Relaxed structures from a DFT study of Al on Mg's site in MgF2 (P42/mnm)

They can include metastable forms and reference structures, such as a clean host or a free molecule. Learned potentials proposed many of the starting structures, and made any amorphous part.

A periodic cell (52 F and 26 Mg atoms), relaxed in r2SCAN:
78
Lattice="9.2388 0 -3.0447 0 4.6194 -9.1341 4.6194 9.2388 0" pbc="T T T"
F 8.329 5.53 -10.657
Mg 6.929 6.929 -10.657
F 10.149 8.329 -10.656
F 8.329 10.149 -10.657
Mg 11.548 11.549 -10.657
F 10.149 12.948 -10.657
Mg 4.619 4.619 -9.134
Mg 9.239 4.619 -9.134
F 1.399 6.019 -9.134
F 6.019 6.019 -9.134
F 10.638 6.019 -9.134
F 3.22 7.839 -9.134
F 7.839 7.839 -9.134
Mg 4.619 9.239 -9.134
Mg 9.239 9.239 -9.134
F 6.019 10.638 -9.134
F 10.638 10.638 -9.134
F 7.839 12.459 -9.134
F 12.459 12.459 -9.134
F 0.91 3.709 -7.612
F 5.53 3.709 -7.612
F 3.709 5.53 -7.612
F 8.329 5.53 -7.612
Mg 2.31 6.929 -7.612
Mg 6.929 6.929 -7.612
F 5.53 8.329 -7.612
F 10.149 8.329 -7.612
F 3.709 10.149 -7.612
F 8.329 10.149 -7.612
F 12.948 10.149 -7.612
Mg 6.929 11.549 -7.612
Mg 11.549 11.549 -7.612
F 3.22 3.22 -6.089
F 7.839 3.22 -6.089
Mg 4.619 4.619 -6.089
Mg 9.239 4.619 -6.089
F 6.019 6.019 -6.089
F 10.638 6.019 -6.089
F 3.22 7.839 -6.089
F 7.839 7.839 -6.089
Mg 4.619 9.239 -6.089
Mg 9.239 9.239 -6.089
F 6.019 10.638 -6.089
F 10.638 10.638 -6.089
Mg 2.31 2.31 -4.567
Mg 6.929 2.31 -4.567
F 0.91 3.709 -4.567
F 5.53 3.709 -4.567
F 10.149 3.709 -4.567
F 3.709 5.53 -4.567
F 8.329 5.53 -4.567
Mg 2.31 6.929 -4.567
Mg 6.929 6.929 -4.567
Mg 11.548 6.929 -4.567
F 5.53 8.329 -4.567
F 10.149 8.329 -4.567
F 8.329 10.149 -4.567
F 12.948 10.149 -4.567
F 1.399 1.399 -3.045
F 6.019 1.399 -3.045
F 3.22 3.22 -3.045
F 7.839 3.22 -3.045
Mg 4.619 4.619 -3.045
Mg 9.239 4.619 -3.045
F 6.019 6.019 -3.045
F 10.638 6.019 -3.045
F 3.22 7.839 -3.045
F 7.839 7.839 -3.045
F 12.459 7.839 -3.045
Mg 4.619 9.239 -3.045
Mg 9.239 9.239 -3.045
F 3.709 0.91 -1.522
Mg 2.31 2.31 -1.522
F 5.53 3.709 -1.522
F 3.709 5.53 -1.522
Mg 6.929 6.929 -1.522
F 5.53 8.329 -1.522
Mg 0 0 0

A periodic cell (1 Al, 52 F and 25 Mg atoms, charge +1), relaxed in r2SCAN:
78
Lattice="9.2388 0 -3.0447 0 4.6194 -9.1341 4.6194 9.2388 0" pbc="T T T"
F 8.378 5.48 -10.809
Mg 6.91 6.956 -10.668
F 10.161 8.312 -10.671
F 8.352 10.139 -10.651
F 10.169 12.953 -10.672
Mg 11.544 11.541 -10.636
F 6.059 5.998 -9.157
F 10.628 6.003 -9.158
F 7.869 7.799 -9.155
F 12.474 12.472 -9.152
Mg 4.641 4.61 -9.137
Mg 9.243 4.616 -9.111
F 1.302 5.92 -9.134
F 3.191 7.807 -9.136
Mg 4.609 9.227 -9.135
Mg 9.259 9.22 -9.131
F 6.016 10.637 -9.136
F 10.65 10.636 -9.123
F 7.844 12.455 -9.138
F 5.484 12.993 -7.767
F 5.537 3.705 -7.604
F 3.7 5.525 -7.636
F 8.329 5.517 -7.614
Mg 2.325 6.932 -7.596
Mg 6.935 6.929 -7.61
F 5.527 8.323 -7.623
F 10.16 8.319 -7.605
F 8.346 10.132 -7.611
F 3.71 10.16 -7.626
F 12.958 10.154 -7.607
Mg 6.958 11.52 -7.628
Mg 11.555 11.549 -7.602
F 3.183 3.244 -6.116
F 7.865 3.186 -6.064
Mg 4.611 4.629 -6.096
Mg 9.24 4.617 -6.078
F 6.017 6.022 -6.092
F 10.642 6.016 -6.093
F 3.221 7.842 -6.084
F 7.847 7.835 -6.086
Mg 4.623 9.242 -6.1
Mg 9.251 9.229 -6.082
F 10.678 10.615 -6.063
F 5.997 10.673 -6.114
Mg 2.308 2.308 -4.576
Mg 6.903 2.339 -4.551
F 0.906 3.703 -4.569
F 5.516 3.727 -4.567
F 10.154 3.698 -4.553
F 3.703 5.539 -4.572
F 8.336 5.535 -4.554
Mg 2.312 6.929 -4.567
Mg 6.928 6.929 -4.568
Mg 11.539 6.926 -4.582
F 5.534 8.341 -4.564
F 8.326 10.153 -4.574
F 10.163 8.332 -4.543
F 8.373 0.865 -4.413
F 3.214 3.221 -3.055
Mg 4.621 9.239 -3.066
F 1.39 1.386 -3.026
F 6.018 1.403 -3.04
F 7.847 3.22 -3.043
Mg 4.604 4.638 -3.046
Mg 9.256 4.63 -3.042
F 5.993 6.058 -3.023
F 10.672 6.05 -3.042
F 3.236 7.854 -3.02
F 7.804 7.86 -3.022
F 12.56 7.937 -3.041
Mg 9.222 9.247 -3.042
F 3.694 0.905 -1.506
Mg 2.32 2.316 -1.541
F 5.512 3.717 -1.527
F 3.702 5.544 -1.506
Mg 6.955 6.9 -1.511
F 5.485 8.374 -1.372
Al 4.622 9.238 -0.004

A periodic cell (1 Al, 52 F and 25 Mg atoms, charge -1), relaxed in r2SCAN:
78
Lattice="9.2388 0 -3.0447 0 4.6194 -9.1341 4.6194 9.2388 0" pbc="T T T"
Mg 6.944 6.9 -10.662
F 8.355 5.509 -10.624
F 10.165 8.366 -10.632
F 8.348 10.112 -10.641
Mg 11.499 11.54 -10.631
F 10.12 12.954 -10.611
Mg 4.63 9.259 -9.158
Mg 4.588 4.632 -9.126
Mg 9.207 4.656 -9.052
F 6.011 6.016 -9.127
F 10.619 6.074 -9.1
F 1.37 6.213 -9.096
F 7.841 7.817 -9.129
F 3.249 7.863 -9.144
Mg 9.234 9.224 -9.12
F 6.094 10.561 -9.141
F 10.619 10.634 -9.112
F 7.906 12.399 -9.128
F 12.413 12.485 -9.107
Al 4.792 13.672 -9.104
F 12.935 10.18 -7.677
F 5.524 3.734 -7.613
F 3.697 5.542 -7.593
F 8.31 5.555 -7.566
Mg 6.908 6.939 -7.601
Mg 11.552 6.939 -7.605
Mg 2.316 6.97 -7.594
F 5.512 8.322 -7.637
F 10.14 8.33 -7.603
F 8.327 10.126 -7.609
F 3.706 10.173 -7.633
Mg 6.945 11.538 -7.613
Mg 11.529 11.565 -7.606
F 1.023 3.645 -7.187
F 3.31 3.162 -6.065
F 7.81 3.254 -6.104
Mg 4.625 4.616 -6.083
Mg 9.238 4.626 -6.069
F 6.015 6.012 -6.089
F 10.64 6.024 -6.086
F 7.834 7.838 -6.094
F 3.215 7.865 -6.089
Mg 9.222 9.244 -6.084
Mg 4.619 9.262 -6.133
F 6.077 10.578 -6.08
F 10.598 10.663 -6.112
F 5.514 8.316 -4.703
F 12.909 10.197 -4.719
Mg 2.316 2.321 -4.579
Mg 6.925 2.304 -4.578
F 5.521 3.683 -4.577
F 10.158 3.734 -4.575
F 3.715 5.529 -4.566
F 8.33 5.512 -4.586
Mg 11.551 6.95 -4.572
F 10.151 8.344 -4.609
F 0.918 3.734 -4.508
Mg 6.923 6.937 -4.548
F 8.326 10.133 -4.54
F 1.381 1.461 -3.089
F 6.135 5.848 -3.095
F 10.624 5.987 -3.052
F 8.028 7.706 -3.1
F 3.186 7.861 -3.082
Mg 4.604 9.269 -3.128
F 6.015 1.396 -3.045
F 3.233 3.225 -3.044
F 7.835 3.21 -3.045
Mg 4.641 4.603 -3.049
Mg 9.23 4.608 -3.048
F 12.227 7.887 -2.998
Mg 9.263 9.213 -3.043
F 5.769 8.153 -2.217
F 3.695 0.906 -1.533
Mg 2.295 2.312 -1.534
F 5.527 3.674 -1.522
F 3.731 5.551 -1.546
Mg 6.974 6.896 -1.548

A periodic cell (1 Al, 128 F and 63 Mg atoms, charge +1), relaxed in r2SCAN:
192
Lattice="-9.2388 -9.2388 0 9.2388 -9.2388 0 0 -9.2388 12.1788" pbc="T T T"
F -1.395 -15.27 0
Mg -0.002 -13.849 0
F -3.222 -12.461 0
F 1.405 -12.468 0
F -6.031 -10.637 0
F -1.401 -10.642 0
F 3.229 -10.643 0
Mg -4.609 -9.243 0
Mg 0 -9.239 0
Mg 4.609 -9.235 0
F -7.941 -7.942 0.001
F -3.229 -7.835 0
F 1.401 -7.836 0
F 6.03 -7.841 0
F -6.049 -6.051 0
F -1.405 -6.01 0
F 3.222 -6.017 0
Mg -4.619 -4.62 0
Mg 0.002 -4.629 -0.001
Mg 4.62 -4.62 0
F -3.189 -3.188 -0.001
F 1.396 -3.208 0
F -1.298 -1.297 -0.001
Al 0 0 -0.001
F -0.858 -17.62 1.367
F -8.381 -10.097 1.366
Mg 2.32 -16.158 1.543
Mg -2.329 -16.148 1.514
F -3.709 -14.768 1.519
F 0.905 -14.796 1.508
F -0.913 -12.961 1.524
F 3.715 -12.954 1.518
F -5.529 -12.95 1.519
Mg -6.909 -11.569 1.514
Mg 6.919 -11.558 1.542
Mg -2.309 -11.55 1.522
Mg 2.312 -11.549 1.521
F -3.721 -10.153 1.523
F 0.913 -10.152 1.518
F 5.558 -10.141 1.507
F -5.557 -8.337 1.508
F -0.913 -8.327 1.518
F 3.721 -8.325 1.523
Mg -2.311 -6.928 1.522
Mg 2.31 -6.928 1.523
F -3.715 -5.524 1.518
F 0.913 -5.517 1.523
F -0.904 -3.681 1.507
F -3.178 -17.101 3.022
F 1.384 -17.095 3.02
F -1.375 -15.3 3.022
Mg -4.619 -13.859 3.046
Mg 0.003 -13.863 3.044
F -3.222 -12.462 3.04
F 1.405 -12.469 3.038
F 6.024 -12.453 3.05
F -7.863 -12.417 3.021
F -6.06 -10.615 3.022
F -1.4 -10.64 3.041
F 3.231 -10.642 3.038
F 7.855 -10.622 3.02
Mg -4.623 -9.238 3.044
Mg 0 -9.239 3.038
Mg 4.624 -9.24 3.044
F -3.23 -7.835 3.038
F 1.4 -7.838 3.041
F -1.404 -6.009 3.038
F 3.223 -6.017 3.04
Mg -0.002 -4.615 3.044
Mg 0.001 -18.478 3.073
F 3.216 -15.264 3.051
Mg 4.62 -13.859 3.052
F 0.908 -19.385 4.558
F -0.906 -17.571 4.558
F 3.699 -17.572 4.561
Mg -2.309 -16.169 4.572
Mg 2.309 -16.17 4.579
F -3.704 -14.773 4.557
F 0.907 -14.779 4.562
F 5.529 -14.767 4.569
F -0.914 -12.958 4.561
F -5.533 -12.944 4.557
F 3.711 -12.949 4.569
F 8.333 -12.937 4.562
Mg -2.31 -11.55 4.562
Mg -6.929 -11.549 4.572
Mg 2.311 -11.55 4.563
Mg 6.93 -11.547 4.578
F -3.718 -10.153 4.561
F 0.912 -10.15 4.56
F 5.541 -10.145 4.561
F -0.912 -8.327 4.56
F 3.72 -8.324 4.561
Mg -2.311 -6.928 4.563
Mg 2.31 -6.928 4.562
F 0.914 -5.519 4.561
F 1.398 -21.695 6.09
F -1.397 -19.875 6.091
F 3.218 -19.876 6.09
Mg 0 -18.478 6.105
F -3.218 -17.08 6.09
F 1.398 -17.08 6.091
F -6.019 -15.258 6.085
F -1.397 -15.261 6.09
F 3.22 -15.258 6.094
Mg -4.619 -13.858 6.084
Mg 0 -13.858 6.089
Mg 4.619 -13.858 6.095
F -3.219 -12.459 6.084
F 1.398 -12.456 6.089
F 6.019 -12.459 6.094
F -1.398 -10.636 6.087
F 3.218 -10.637 6.089
Mg -4.619 -9.239 6.089
Mg 0 -9.239 6.074
Mg 4.62 -9.239 6.089
F -3.218 -7.841 6.089
F 1.398 -7.841 6.088
F -1.397 -6.022 6.089
Mg 0 -4.62 6.089
F -0.914 -22.198 7.618
Mg -2.31 -20.788 7.617
Mg 2.311 -20.788 7.616
F -3.719 -19.393 7.618
F 0.912 -19.389 7.619
F -5.54 -17.572 7.617
F -0.912 -17.566 7.619
F 3.719 -17.564 7.617
Mg -6.93 -16.17 7.6
Mg -2.311 -16.167 7.616
Mg 2.311 -16.166 7.617
Mg 6.929 -16.168 7.607
F -8.332 -14.78 7.617
F -3.71 -14.767 7.609
F 0.914 -14.758 7.618
F 5.534 -14.773 7.622
F -5.529 -12.95 7.609
F -0.907 -12.937 7.617
F 3.704 -12.944 7.621
Mg -2.308 -11.547 7.6
Mg 2.309 -11.548 7.607
F -3.698 -10.145 7.617
F 0.906 -10.146 7.62
F -0.907 -8.332 7.621
Mg 0.003 -23.102 9.135
F -3.223 -21.7 9.139
F 1.404 -21.708 9.141
F -1.4 -19.878 9.138
F 3.231 -19.882 9.141
Mg -4.624 -18.477 9.135
Mg 0 -18.477 9.14
Mg 4.623 -18.479 9.135
F -3.231 -17.074 9.141
F 1.4 -17.076 9.138
F -6.023 -15.264 9.129
F 3.223 -15.255 9.139
F -1.405 -15.248 9.141
Mg -4.619 -13.858 9.126
Mg -0.003 -13.854 9.135
Mg 4.619 -13.858 9.132
F -3.216 -12.453 9.127
Mg 0 -9.239 9.107
F -7.855 -17.095 9.159
F 6.06 -17.101 9.157
F 7.863 -15.3 9.157
F 1.375 -12.417 9.156
F -1.384 -10.622 9.158
F 3.178 -10.615 9.157
Mg -6.919 -16.159 10.637
Mg -2.32 -11.558 10.636
F 0.904 -24.035 10.671
F -0.913 -22.2 10.656
F 3.715 -22.192 10.661
Mg -2.309 -20.789 10.656
Mg 2.311 -20.789 10.657
F -3.721 -19.392 10.655
F 0.913 -19.39 10.66
F 5.557 -19.38 10.671
F -5.557 -17.576 10.671
F -0.913 -17.565 10.66
F 3.721 -17.563 10.655
Mg -2.312 -16.168 10.657
Mg 2.309 -16.167 10.656
Mg 6.909 -16.148 10.665
F -3.715 -14.762 10.661
F 0.913 -14.756 10.655
F 5.529 -14.767 10.659
F -0.905 -12.921 10.671
F 3.71 -12.949 10.66
Mg 2.329 -11.569 10.665
F 8.38 -17.619 10.812
F 0.858 -10.097 10.812

A periodic cell (128 F and 64 Mg atoms), relaxed in r2SCAN:
192
Lattice="-9.2388 -9.2388 0 9.2388 -9.2388 0 0 -9.2388 12.1788" pbc="T T T"
F -1.4 -15.258 0
Mg 0 -13.858 0
F -3.22 -12.459 0
F 1.4 -12.459 0
F -6.019 -10.638 0
F -1.4 -10.638 0
F 3.22 -10.638 0
Mg -4.619 -9.239 0
Mg 0 -9.239 0
Mg 4.619 -9.239 0
F -7.839 -7.839 0
F -3.22 -7.839 0
F 1.4 -7.839 0
F 6.019 -7.839 0
F -6.019 -6.019 0
F -1.399 -6.019 0
F 3.22 -6.019 0
Mg -4.619 -4.619 0
Mg 0 -4.619 0
Mg 4.619 -4.619 0
F -3.22 -3.22 0
F 1.4 -3.22 0
F -1.399 -1.399 0
Mg 0 0 0
F -0.91 -17.567 1.522
Mg -2.31 -16.168 1.522
Mg 2.31 -16.168 1.522
F -3.709 -14.768 1.522
F 0.91 -14.768 1.522
F -5.53 -12.948 1.522
F -0.91 -12.948 1.522
F 3.709 -12.948 1.522
Mg -6.929 -11.549 1.522
Mg -2.31 -11.549 1.522
Mg 2.31 -11.549 1.522
Mg 6.929 -11.549 1.522
F -8.329 -10.149 1.522
F -3.709 -10.149 1.522
F 0.91 -10.149 1.522
F 5.53 -10.149 1.522
F -5.53 -8.329 1.522
F -0.91 -8.329 1.522
F 3.709 -8.329 1.522
Mg -2.31 -6.929 1.522
Mg 2.31 -6.929 1.522
F -3.709 -5.53 1.522
F 0.91 -5.53 1.522
F -0.91 -3.709 1.522
Mg 0 -18.478 3.045
F -3.22 -17.078 3.045
F 1.399 -17.078 3.045
F -1.4 -15.258 3.045
F 3.22 -15.258 3.045
Mg -4.619 -13.858 3.045
Mg 0 -13.858 3.045
Mg 4.619 -13.858 3.045
F -7.839 -12.459 3.045
F -3.22 -12.459 3.045
F 1.4 -12.459 3.045
F 6.019 -12.459 3.045
F -6.019 -10.638 3.045
F -1.4 -10.638 3.045
F 3.22 -10.638 3.045
F 7.839 -10.638 3.045
Mg -4.619 -9.239 3.045
Mg 0 -9.239 3.045
Mg 4.619 -9.239 3.045
F -3.22 -7.839 3.045
F 1.4 -7.839 3.045
F -1.399 -6.019 3.045
F 3.22 -6.019 3.045
Mg 0 -4.619 3.045
F 0.91 -19.388 4.567
F -0.91 -17.567 4.567
F 3.709 -17.567 4.567
Mg -2.31 -16.168 4.567
Mg 2.31 -16.168 4.567
F -3.709 -14.768 4.567
F 0.91 -14.768 4.567
F 5.53 -14.768 4.567
F -5.53 -12.948 4.567
F -0.91 -12.948 4.567
F 3.709 -12.948 4.567
F 8.329 -12.948 4.567
Mg -6.929 -11.549 4.567
Mg -2.31 -11.549 4.567
Mg 2.31 -11.549 4.567
Mg 6.929 -11.549 4.567
F -3.709 -10.149 4.567
F 0.91 -10.149 4.567
F 5.53 -10.149 4.567
F -0.91 -8.329 4.567
F 3.709 -8.329 4.567
Mg -2.31 -6.929 4.567
Mg 2.31 -6.929 4.567
F 0.91 -5.53 4.567
F -1.4 -19.877 6.089
Mg 0 -18.478 6.089
F -3.22 -17.078 6.089
F 1.4 -17.078 6.089
F -6.019 -15.258 6.089
F -1.4 -15.258 6.089
F 3.22 -15.258 6.089
Mg -4.619 -13.858 6.089
Mg 0 -13.858 6.089
Mg 4.619 -13.858 6.089
F -7.839 -12.459 6.089
F -3.22 -12.459 6.089
F 1.4 -12.459 6.089
F 6.019 -12.459 6.089
F -6.019 -10.638 6.089
F -1.399 -10.638 6.089
F 3.22 -10.638 6.089
Mg -4.619 -9.239 6.089
Mg 0 -9.239 6.089
Mg 4.619 -9.239 6.089
F -3.22 -7.839 6.089
F 1.4 -7.839 6.089
F -1.399 -6.019 6.089
Mg 0 -4.619 6.089
F -0.91 -22.187 7.612
Mg -2.31 -20.787 7.612
Mg 2.31 -20.787 7.612
F -3.709 -19.388 7.612
F 0.91 -19.388 7.612
F -5.53 -17.567 7.612
F -0.91 -17.567 7.612
F 3.709 -17.567 7.612
Mg -6.929 -16.168 7.612
Mg -2.31 -16.168 7.612
Mg 2.31 -16.168 7.612
Mg 6.929 -16.168 7.612
F -8.329 -14.768 7.612
F -3.709 -14.768 7.612
F 0.91 -14.768 7.612
F 5.53 -14.768 7.612
F -5.53 -12.948 7.612
F -0.91 -12.948 7.612
F 3.709 -12.948 7.612
Mg -2.31 -11.549 7.612
Mg 2.31 -11.549 7.612
F -3.709 -10.149 7.612
F 0.91 -10.149 7.612
F -0.91 -8.329 7.612
Mg 0 -23.097 9.134
F -3.22 -21.698 9.134
F 1.4 -21.698 9.134
F -1.4 -19.877 9.134
F 3.22 -19.877 9.134
Mg -4.619 -18.478 9.134
Mg 0 -18.478 9.134
Mg 4.619 -18.478 9.134
F -7.839 -17.078 9.134
F -3.22 -17.078 9.134
F 1.399 -17.078 9.134
F 6.019 -17.078 9.134
F -6.019 -15.258 9.134
F -1.399 -15.258 9.134
F 3.22 -15.258 9.134
F 7.839 -15.258 9.134
Mg -4.619 -13.858 9.134
Mg 0 -13.858 9.134
Mg 4.619 -13.858 9.134
F -3.22 -12.459 9.134
F 1.4 -12.459 9.134
F -1.399 -10.638 9.134
F 3.22 -10.638 9.134
Mg 0 -9.239 9.134
F 0.91 -24.007 10.656
F -0.91 -22.187 10.656
F 3.709 -22.187 10.656
Mg -2.31 -20.787 10.656
Mg 2.31 -20.787 10.656
F -3.709 -19.388 10.656
F 0.91 -19.388 10.656
F 5.53 -19.388 10.656
F -5.53 -17.567 10.656
F -0.91 -17.567 10.656
F 3.709 -17.567 10.656
F 8.329 -17.567 10.656
Mg -6.929 -16.168 10.656
Mg -2.31 -16.168 10.656
Mg 2.31 -16.168 10.656
Mg 6.929 -16.168 10.656
F -3.709 -14.768 10.656
F 0.91 -14.768 10.656
F 5.53 -14.768 10.656
F -0.91 -12.948 10.656
F 3.709 -12.948 10.656
Mg -2.31 -11.549 10.656
Mg 2.31 -11.549 10.656
F 0.91 -10.149 10.656

A periodic cell (52 F and 26 Mg atoms), relaxed in HSE06:
78
Lattice="9.2388 0 -3.0447 0 4.6194 -9.1341 4.6194 9.2388 0" pbc="T T T"
F 8.329 5.53 -10.657
Mg 6.929 6.929 -10.657
F 10.149 8.329 -10.656
F 8.329 10.149 -10.657
Mg 11.548 11.549 -10.657
F 10.149 12.948 -10.657
Mg 4.619 4.619 -9.134
Mg 9.239 4.619 -9.134
F 1.399 6.019 -9.134
F 6.019 6.019 -9.134
F 10.638 6.019 -9.134
F 3.22 7.839 -9.134
F 7.839 7.839 -9.134
Mg 4.619 9.239 -9.134
Mg 9.239 9.239 -9.134
F 6.019 10.638 -9.134
F 10.638 10.638 -9.134
F 7.839 12.459 -9.134
F 12.459 12.459 -9.134
F 0.91 3.709 -7.612
F 5.53 3.709 -7.612
F 3.709 5.53 -7.612
F 8.329 5.53 -7.612
Mg 2.31 6.929 -7.612
Mg 6.929 6.929 -7.612
F 5.53 8.329 -7.612
F 10.149 8.329 -7.612
F 3.709 10.149 -7.612
F 8.329 10.149 -7.612
F 12.948 10.149 -7.612
Mg 6.929 11.549 -7.612
Mg 11.549 11.549 -7.612
F 3.22 3.22 -6.089
F 7.839 3.22 -6.089
Mg 4.619 4.619 -6.089
Mg 9.239 4.619 -6.089
F 6.019 6.019 -6.089
F 10.638 6.019 -6.089
F 3.22 7.839 -6.089
F 7.839 7.839 -6.089
Mg 4.619 9.239 -6.089
Mg 9.239 9.239 -6.089
F 6.019 10.638 -6.089
F 10.638 10.638 -6.089
Mg 2.31 2.31 -4.567
Mg 6.929 2.31 -4.567
F 0.91 3.709 -4.567
F 5.53 3.709 -4.567
F 10.149 3.709 -4.567
F 3.709 5.53 -4.567
F 8.329 5.53 -4.567
Mg 2.31 6.929 -4.567
Mg 6.929 6.929 -4.567
Mg 11.548 6.929 -4.567
F 5.53 8.329 -4.567
F 10.149 8.329 -4.567
F 8.329 10.149 -4.567
F 12.948 10.149 -4.567
F 1.399 1.399 -3.045
F 6.019 1.399 -3.045
F 3.22 3.22 -3.045
F 7.839 3.22 -3.045
Mg 4.619 4.619 -3.045
Mg 9.239 4.619 -3.045
F 6.019 6.019 -3.045
F 10.638 6.019 -3.045
F 3.22 7.839 -3.045
F 7.839 7.839 -3.045
F 12.459 7.839 -3.045
Mg 4.619 9.239 -3.045
Mg 9.239 9.239 -3.045
F 3.709 0.91 -1.522
Mg 2.31 2.31 -1.522
F 5.53 3.709 -1.522
F 3.709 5.53 -1.522
Mg 6.929 6.929 -1.522
F 5.53 8.329 -1.522
Mg 0 0 0

A periodic cell (1 Al, 52 F and 25 Mg atoms, charge +1), relaxed in HSE06:
78
Lattice="9.2388 0 -3.0447 0 4.6194 -9.1341 4.6194 9.2388 0" pbc="T T T"
F 8.384 5.476 -10.815
Mg 6.91 6.954 -10.667
F 10.161 8.313 -10.671
F 8.35 10.141 -10.652
F 10.167 12.953 -10.671
Mg 11.545 11.544 -10.636
F 6.058 5.999 -9.157
F 10.628 6.003 -9.158
F 7.867 7.801 -9.156
F 12.475 12.47 -9.15
Al 0.002 4.619 -9.129
Mg 4.64 4.612 -9.136
Mg 9.242 4.618 -9.109
F 1.294 5.912 -9.137
F 3.187 7.806 -9.138
Mg 4.607 9.228 -9.137
Mg 9.26 9.22 -9.132
F 6.02 10.636 -9.136
F 10.652 10.637 -9.124
F 7.846 12.452 -9.138
F 5.481 12.999 -7.772
F 5.536 3.706 -7.604
F 3.701 5.525 -7.633
F 8.329 5.517 -7.614
Mg 2.323 6.929 -7.598
Mg 6.934 6.928 -7.611
F 5.525 8.324 -7.625
F 10.161 8.32 -7.607
F 8.346 10.133 -7.613
F 3.71 10.159 -7.626
F 12.957 10.154 -7.608
Mg 6.959 11.521 -7.628
Mg 11.554 11.55 -7.6
F 3.184 3.242 -6.117
F 7.865 3.185 -6.061
Mg 4.613 4.629 -6.094
Mg 9.24 4.617 -6.079
F 6.018 6.023 -6.091
F 10.643 6.018 -6.093
F 3.219 7.839 -6.086
F 7.845 7.834 -6.087
Mg 4.623 9.24 -6.099
Mg 9.251 9.228 -6.084
F 10.68 10.615 -6.061
F 5.998 10.672 -6.117
Mg 2.309 2.308 -4.578
F 0.906 3.703 -4.57
F 5.518 3.724 -4.566
F 10.153 3.698 -4.553
F 3.702 5.538 -4.572
F 8.338 5.533 -4.553
Mg 2.312 6.929 -4.567
Mg 6.929 6.929 -4.567
Mg 11.538 6.926 -4.581
F 5.534 8.34 -4.565
F 8.326 10.151 -4.575
Mg 6.905 2.335 -4.549
F 10.162 8.332 -4.545
F 8.386 0.854 -4.404
F 3.211 3.221 -3.056
Mg 4.621 9.239 -3.071
F 1.388 1.386 -3.027
F 6.017 1.406 -3.04
F 7.843 3.221 -3.042
Mg 4.604 4.638 -3.047
Mg 9.256 4.63 -3.042
F 5.995 6.058 -3.021
F 10.675 6.051 -3.04
F 3.235 7.854 -3.019
F 7.804 7.86 -3.021
F 12.568 7.944 -3.044
Mg 9.223 9.246 -3.042
F 3.696 0.904 -1.507
Mg 2.32 2.315 -1.544
F 5.513 3.717 -1.527
F 3.702 5.545 -1.508
Mg 6.953 6.904 -1.51
F 5.475 8.386 -1.36

A periodic cell (1 Al, 52 F and 25 Mg atoms, net moment 1 μB), relaxed in HSE06:
78
Lattice="9.2388 0 -3.0447 0 4.6194 -9.1341 4.6194 9.2388 0" pbc="T T T"
Al 9.211 4.647 -12.159
Mg 6.932 6.932 -10.651
F 8.343 10.159 -10.651
F 10.168 12.949 -10.662
F 10.148 8.305 -10.648
Mg 11.552 11.533 -10.638
F 8.311 5.566 -10.41
Mg 4.631 4.626 -9.138
Mg 9.249 4.606 -9.055
F 1.446 5.924 -9.123
F 5.989 6.048 -9.118
F 10.68 5.977 -9.116
F 3.206 7.82 -9.134
F 7.815 7.881 -9.117
Mg 4.617 9.221 -9.141
Mg 9.241 9.233 -9.128
F 6.015 10.642 -9.137
F 10.635 10.634 -9.131
F 12.488 12.425 -9.123
F 7.838 12.463 -9.137
F 12.948 10.138 -7.665
F 5.478 12.998 -7.722
F 5.527 3.711 -7.629
F 3.721 5.525 -7.608
F 8.348 5.545 -7.563
Mg 2.323 6.916 -7.595
Mg 6.936 6.93 -7.612
F 5.531 8.332 -7.613
F 10.16 8.319 -7.609
F 3.701 10.125 -7.624
F 8.327 10.145 -7.612
Mg 6.94 11.542 -7.628
Mg 11.55 11.543 -7.602
F 3.19 3.239 -6.11
F 7.795 3.284 -6.108
Mg 4.631 4.616 -6.096
Mg 9.237 4.617 -6.058
F 6.029 6.02 -6.084
F 10.648 6.008 -6.079
F 3.227 7.828 -6.086
F 7.849 7.839 -6.084
Mg 4.621 9.237 -6.113
Mg 9.249 9.234 -6.093
F 6.005 10.671 -6.114
F 10.581 10.677 -6.112
F 12.896 10.219 -4.879
Mg 2.326 2.301 -4.573
Mg 6.923 2.319 -4.576
F 5.522 3.718 -4.568
F 10.144 3.682 -4.552
F 3.72 5.519 -4.569
Mg 2.322 6.914 -4.562
Mg 6.941 6.926 -4.568
Mg 11.562 6.918 -4.571
F 5.548 8.328 -4.597
F 10.17 8.328 -4.562
F 8.334 10.139 -4.58
F 0.916 3.689 -4.53
F 8.347 5.543 -4.539
F 1.448 1.358 -3.064
F 3.26 7.794 -3.053
Mg 4.631 9.228 -3.112
F 6 1.423 -3.045
F 3.224 3.214 -3.048
F 7.818 3.248 -3.041
Mg 4.624 4.617 -3.046
Mg 9.246 4.611 -3.029
F 10.649 6.021 -3.04
F 6.004 6.056 -3.029
F 12.55 7.781 -3.03
F 7.816 7.861 -3.029
Mg 9.25 9.244 -3.048
F 3.719 0.902 -1.525
Mg 2.318 2.294 -1.535
F 5.529 3.716 -1.525
F 3.706 5.51 -1.523
Mg 6.936 6.927 -1.512
F 5.478 8.382 -1.405
